Relaxed structures: CdZnSSe

In CdZnSSe, every Zn atom was replaced by Be or Mg. Each began in the structure of CdZnSSe, and the atoms and the lattice relaxed within its symmetry.

CdZnSSe (P3m1), relaxed in r2SCAN (our DFT code):
{"group": "P3m1", "cell": {"a": 4.073, "c": 20.093}, "sites": [["Cd", "1a", 0, 0, 0.8349], ["Cd", "1c", "2/3", "1/3", 0.3298], ["Cd", "1c", "2/3", "1/3", 0.6626], ["S", "1a", 0, 0, 0.2841], ["S", "1a", 0, 0, 0.6172], ["S", "1c", "2/3", "1/3", 0.7888], ["Se", "1a", 0, 0, 0.9667], ["Se", "1c", "2/3", "1/3", 0.1286], ["Se", "1c", "2/3", "1/3", 0.4616], ["Zn", "1a", 0, 0, 0.1681], ["Zn", "1a", 0, 0, 0.5013], ["Zn", "1c", "2/3", "1/3", 0.0063]]}

CdZnSSe (P3m1), relaxed in optB86b-vdW (VASP):
{"group": "P3m1", "cell": {"a": 4.08, "c": 20.166}, "sites": [["Cd", "1a", 0, 0, 0.8347], ["Cd", "1c", "2/3", "1/3", 0.3301], ["Cd", "1c", "2/3", "1/3", 0.6629], ["S", "1a", 0, 0, 0.2842], ["S", "1a", 0, 0, 0.6173], ["S", "1c", "2/3", "1/3", 0.7887], ["Se", "1a", 0, 0, 0.9663], ["Se", "1c", "2/3", "1/3", 0.1285], ["Se", "1c", "2/3", "1/3", 0.4616], ["Zn", "1a", 0, 0, 0.1683], ["Zn", "1a", 0, 0, 0.5014], ["Zn", "1c", "2/3", "1/3", 0.0061]]}

CdZnSSe (P3m1), relaxed in r2SCAN+D3(BJ) (our DFT code):
{"group": "P3m1", "cell": {"a": 4.049, "c": 20.004}, "sites": [["Cd", "1a", 0, 0, 0.8351], ["Cd", "1c", "2/3", "1/3", 0.3299], ["Cd", "1c", "2/3", "1/3", 0.6628], ["S", "1a", 0, 0, 0.2839], ["S", "1a", 0, 0, 0.6171], ["S", "1c", "2/3", "1/3", 0.7888], ["Se", "1a", 0, 0, 0.9668], ["Se", "1c", "2/3", "1/3", 0.1285], ["Se", "1c", "2/3", "1/3", 0.4616], ["Zn", "1a", 0, 0, 0.1681], ["Zn", "1a", 0, 0, 0.5012], ["Zn", "1c", "2/3", "1/3", 0.0064]]}

CdZnSSe (P3m1), relaxed in MS-B86bl (VASP):
{"group": "P3m1", "cell": {"a": 4.108, "c": 20.238}, "sites": [["Cd", "1a", 0, 0, 0.835], ["Cd", "1c", "2/3", "1/3", 0.3297], ["Cd", "1c", "2/3", "1/3", 0.6625], ["S", "1a", 0, 0, 0.2842], ["S", "1a", 0, 0, 0.6172], ["S", "1c", "2/3", "1/3", 0.7889], ["Se", "1a", 0, 0, 0.9668], ["Se", "1c", "2/3", "1/3", 0.1287], ["Se", "1c", "2/3", "1/3", 0.4615], ["Zn", "1a", 0, 0, 0.168], ["Zn", "1a", 0, 0, 0.501], ["Zn", "1c", "2/3", "1/3", 0.0064]]}

CdZnSSe (P3m1), relaxed in LDA (CP2K):
{"group": "P3m1", "cell": {"a": 4.013, "c": 19.84}, "sites": [["Cd", "1a", 0, 0, 0.8356], ["Cd", "1c", "2/3", "1/3", 0.3303], ["Cd", "1c", "2/3", "1/3", 0.6629], ["S", "1a", 0, 0, 0.2837], ["S", "1a", 0, 0, 0.6166], ["S", "1c", "2/3", "1/3", 0.7889], ["Se", "1a", 0, 0, 0.9669], ["Se", "1c", "2/3", "1/3", 0.1285], ["Se", "1c", "2/3", "1/3", 0.4615], ["Zn", "1a", 0, 0, 0.1679], ["Zn", "1a", 0, 0, 0.5009], ["Zn", "1c", "2/3", "1/3", 0.0063]]}

CdBeSSe (P3m1), relaxed in r2SCAN (our DFT code):
{"group": "P3m1", "cell": {"a": 3.869, "c": 19.564}, "sites": [["Be", "1a", 0, 0, 0.1661], ["Be", "1a", 0, 0, 0.4985], ["Be", "1c", "2/3", "1/3", 0.0154], ["Cd", "1a", 0, 0, 0.8456], ["Cd", "1c", "2/3", "1/3", 0.3287], ["Cd", "1c", "2/3", "1/3", 0.661], ["S", "1a", 0, 0, 0.2718], ["S", "1a", 0, 0, 0.6044], ["S", "1c", "2/3", "1/3", 0.7882], ["Se", "1a", 0, 0, 0.9792], ["Se", "1c", "2/3", "1/3", 0.129], ["Se", "1c", "2/3", "1/3", 0.4622]]}

CdBeSSe (P3m1), relaxed in PBEsol (our DFT code):
{"group": "P3m1", "cell": {"a": 3.838, "c": 19.398}, "sites": [["Be", "1a", 0, 0, 0.1656], ["Be", "1a", 0, 0, 0.498], ["Be", "1c", "2/3", "1/3", 0.0149], ["Cd", "1a", 0, 0, 0.8456], ["Cd", "1c", "2/3", "1/3", 0.3288], ["Cd", "1c", "2/3", "1/3", 0.6612], ["S", "1a", 0, 0, 0.272], ["S", "1a", 0, 0, 0.6046], ["S", "1c", "2/3", "1/3", 0.7884], ["Se", "1a", 0, 0, 0.9793], ["Se", "1c", "2/3", "1/3", 0.1291], ["Se", "1c", "2/3", "1/3", 0.4624]]}

CdBeSSe (P3m1), relaxed in optB86b-vdW (VASP):
{"group": "P3m1", "cell": {"a": 3.864, "c": 19.624}, "sites": [["Be", "1a", 0, 0, 0.1658], ["Be", "1a", 0, 0, 0.4981], ["Be", "1c", "2/3", "1/3", 0.0154], ["Cd", "1a", 0, 0, 0.8462], ["Cd", "1c", "2/3", "1/3", 0.3291], ["Cd", "1c", "2/3", "1/3", 0.6612], ["S", "1a", 0, 0, 0.2713], ["S", "1a", 0, 0, 0.6038], ["S", "1c", "2/3", "1/3", 0.7881], ["Se", "1a", 0, 0, 0.9797], ["Se", "1c", "2/3", "1/3", 0.129], ["Se", "1c", "2/3", "1/3", 0.4623]]}

CdBeSSe (P3m1), relaxed in r2SCAN+D3(BJ) (our DFT code):
{"group": "P3m1", "cell": {"a": 3.842, "c": 19.499}, "sites": [["Be", "1a", 0, 0, 0.1658], ["Be", "1a", 0, 0, 0.4982], ["Be", "1c", "2/3", "1/3", 0.0155], ["Cd", "1a", 0, 0, 0.8461], ["Cd", "1c", "2/3", "1/3", 0.329], ["Cd", "1c", "2/3", "1/3", 0.6612], ["S", "1a", 0, 0, 0.2715], ["S", "1a", 0, 0, 0.6041], ["S", "1c", "2/3", "1/3", 0.7881], ["Se", "1a", 0, 0, 0.9794], ["Se", "1c", "2/3", "1/3", 0.129], ["Se", "1c", "2/3", "1/3", 0.4621]]}

CdBeSSe (P3m1), relaxed in MS-B86bl (VASP):
{"group": "P3m1", "cell": {"a": 3.897, "c": 19.66}, "sites": [["Be", "1a", 0, 0, 0.166], ["Be", "1a", 0, 0, 0.4983], ["Be", "1c", "2/3", "1/3", 0.0154], ["Cd", "1a", 0, 0, 0.8457], ["Cd", "1c", "2/3", "1/3", 0.3286], ["Cd", "1c", "2/3", "1/3", 0.6608], ["S", "1a", 0, 0, 0.2719], ["S", "1a", 0, 0, 0.6044], ["S", "1c", "2/3", "1/3", 0.7884], ["Se", "1a", 0, 0, 0.9794], ["Se", "1c", "2/3", "1/3", 0.1291], ["Se", "1c", "2/3", "1/3", 0.4622]]}

CdMgSSe (P3m1), relaxed in r2SCAN (our DFT code):
{"group": "P3m1", "cell": {"a": 4.193, "c": 20.337}, "sites": [["Cd", "1a", 0, 0, 0.8292], ["Cd", "1c", "2/3", "1/3", 0.331], ["Cd", "1c", "2/3", "1/3", 0.6637], ["Mg", "1a", 0, 0, 0.1699], ["Mg", "1a", 0, 0, 0.5028], ["Mg", "1c", "2/3", "1/3", 0.0013], ["S", "1a", 0, 0, 0.2903], ["S", "1a", 0, 0, 0.6233], ["S", "1c", "2/3", "1/3", 0.789], ["Se", "1a", 0, 0, 0.9599], ["Se", "1c", "2/3", "1/3", 0.128], ["Se", "1c", "2/3", "1/3", 0.4616]]}

CdMgSSe (P3m1), relaxed in PBEsol (our DFT code):
{"group": "P3m1", "cell": {"a": 4.169, "c": 20.228}, "sites": [["Cd", "1a", 0, 0, 0.8283], ["Cd", "1c", "2/3", "1/3", 0.3312], ["Cd", "1c", "2/3", "1/3", 0.6639], ["Mg", "1a", 0, 0, 0.1704], ["Mg", "1a", 0, 0, 0.5034], ["Mg", "1c", "2/3", "1/3", 0.0006], ["S", "1a", 0, 0, 0.2914], ["S", "1a", 0, 0, 0.6244], ["S", "1c", "2/3", "1/3", 0.7888], ["Se", "1a", 0, 0, 0.9585], ["Se", "1c", "2/3", "1/3", 0.1278], ["Se", "1c", "2/3", "1/3", 0.4613]]}

CdMgSSe (P3m1), relaxed in optB86b-vdW (VASP):
{"group": "P3m1", "cell": {"a": 4.193, "c": 20.394}, "sites": [["Cd", "1a", 0, 0, 0.8294], ["Cd", "1c", "2/3", "1/3", 0.3312], ["Cd", "1c", "2/3", "1/3", 0.6638], ["Mg", "1a", 0, 0, 0.17], ["Mg", "1a", 0, 0, 0.5029], ["Mg", "1c", "2/3", "1/3", 0.0014], ["S", "1a", 0, 0, 0.2901], ["S", "1a", 0, 0, 0.623], ["S", "1c", "2/3", "1/3", 0.7888], ["Se", "1a", 0, 0, 0.96], ["Se", "1c", "2/3", "1/3", 0.1278], ["Se", "1c", "2/3", "1/3", 0.4616]]}

CdMgSSe (P3m1), relaxed in r2SCAN+D3(BJ) (our DFT code):
{"group": "P3m1", "cell": {"a": 4.17, "c": 20.231}, "sites": [["Cd", "1a", 0, 0, 0.8293], ["Cd", "1c", "2/3", "1/3", 0.331], ["Cd", "1c", "2/3", "1/3", 0.6636], ["Mg", "1a", 0, 0, 0.1698], ["Mg", "1a", 0, 0, 0.5028], ["Mg", "1c", "2/3", "1/3", 0.0013], ["S", "1a", 0, 0, 0.2903], ["S", "1a", 0, 0, 0.6233], ["S", "1c", "2/3", "1/3", 0.789], ["Se", "1a", 0, 0, 0.96], ["Se", "1c", "2/3", "1/3", 0.128], ["Se", "1c", "2/3", "1/3", 0.4616]]}

CdMgSSe (P3m1), relaxed in MS-B86bl (VASP):
{"group": "P3m1", "cell": {"a": 4.231, "c": 20.516}, "sites": [["Cd", "1a", 0, 0, 0.8295], ["Cd", "1c", "2/3", "1/3", 0.3312], ["Cd", "1c", "2/3", "1/3", 0.6637], ["Mg", "1a", 0, 0, 0.17], ["Mg", "1a", 0, 0, 0.5028], ["Mg", "1c", "2/3", "1/3", 0.0012], ["S", "1a", 0, 0, 0.2904], ["S", "1a", 0, 0, 0.6232], ["S", "1c", "2/3", "1/3", 0.789], ["Se", "1a", 0, 0, 0.9598], ["Se", "1c", "2/3", "1/3", 0.1279], ["Se", "1c", "2/3", "1/3", 0.4614]]}

CdMgSSe (P3m1), relaxed in LDA (CP2K):
{"group": "P3m1", "cell": {"a": 4.152, "c": 20.179}, "sites": [["Cd", "1a", 0, 0, 0.8282], ["Cd", "1c", "2/3", "1/3", 0.3315], ["Cd", "1c", "2/3", "1/3", 0.6638], ["Mg", "1a", 0, 0, 0.1704], ["Mg", "1a", 0, 0, 0.5036], ["Mg", "1c", "2/3", "1/3", 0.0001], ["S", "1a", 0, 0, 0.2919], ["S", "1a", 0, 0, 0.6249], ["S", "1c", "2/3", "1/3", 0.7887], ["Se", "1a", 0, 0, 0.9581], ["Se", "1c", "2/3", "1/3", 0.1274], ["Se", "1c", "2/3", "1/3", 0.4614]]}
